Trigonal Sr4Zn3HgO8 from first principles

Sr4Zn3HgO8 was built from SrZnO2 (R-3m) by replacing 25% of the Zn by Hg in an ordered pattern.

How was it computed?
HSE06: hybrid DFT (VASP), gave the structure
r2SCAN: meta-GGA DFT (VASP), relaxed for itself
MACE-MPA-0+D3(BJ): machine-learned potential, relaxed for itself

Computing times, on virtual CPUs of a shared Intel Xeon server
Method | k-points | One run
HSE06 (VASP) | 2×2×2 | 4.8 min on 8 CPUs
r2SCAN (VASP) | 4×4×4 | 3.4 min on 8 CPUs
DD-RSH-CAM (VASP) | 2×2×2 | 2.9 min on 12 CPUs
MACE-MPA-0+D3(BJ) | n/a | under 1 s on 1 CPU
One run is the wall time to compute the 16-atom cell from scratch, at fixed geometry with those k-points, plus any analysis of its bands, orbitals and charges, which differs between methods. One run of DD-RSH-CAM (VASP) leaves out the run for its permittivity. Semilocal runs correct the energies, forces and stresses of HSE06 (VASP) for a coarse k-mesh, and a single run's time leaves them out.

Spin-orbit coupling is left out of the properties listed below, though the crystal holds Hg. The HSE06 k-mesh is coarse, which can put its gap about 0.05 eV off.

Where are the atoms?
The crystal is trigonal (R-3m). Its primitive cell in POSCAR format:
Sr4Zn3HgO8
1.0
-6.0999 -3.8402 2.2172
-6.0999 3.8402 2.2172
-6.0999 0 -4.4343
O Hg Zn Sr
8 1 3 4
Direct
0.9046 0.9022 0.4046
0.9046 0.4046 0.9022
0.3932 0.8932 0.8932
0.4022 0.4046 0.4046
0.6068 0.1068 0.1068
0.5978 0.5954 0.5954
0.0954 0.0978 0.5954
0.0954 0.5954 0.0978
0.5 0 0
0.5 0.5 0.5
0 0 0.5
0 0.5 0
0 0 0
0 0.5 0.5
0.5 0 0.5
0.5 0.5 0

What does the calculation predict?
Property | HSE06 | r2SCAN | MACE-MPA-0+D3(BJ)
Band gap (eV) | 3.86 | 2.76 | n/a
Formation energy (eV/atom) | −1.969 | −2.107 | −2.074
Volume per atom (Å³) | 19.48 | 19.32 | 19.35
Bulk modulus (GPa) | n/a | n/a | 63

In HSE06 the gap is indirect; the valence edge is mainly O p. The hybrid DD-RSH-CAM in the program VASP disagrees on the band gap, giving 5.42 eV.

What is known of its stability?
At 0 K, MACE-MPA-0+D3(BJ) finds no imaginary vibration at the zone centre. Its HSE06 energy of mixing from SrZnO2 and SrHgO2 in the R-3m structure is +6 meV/atom.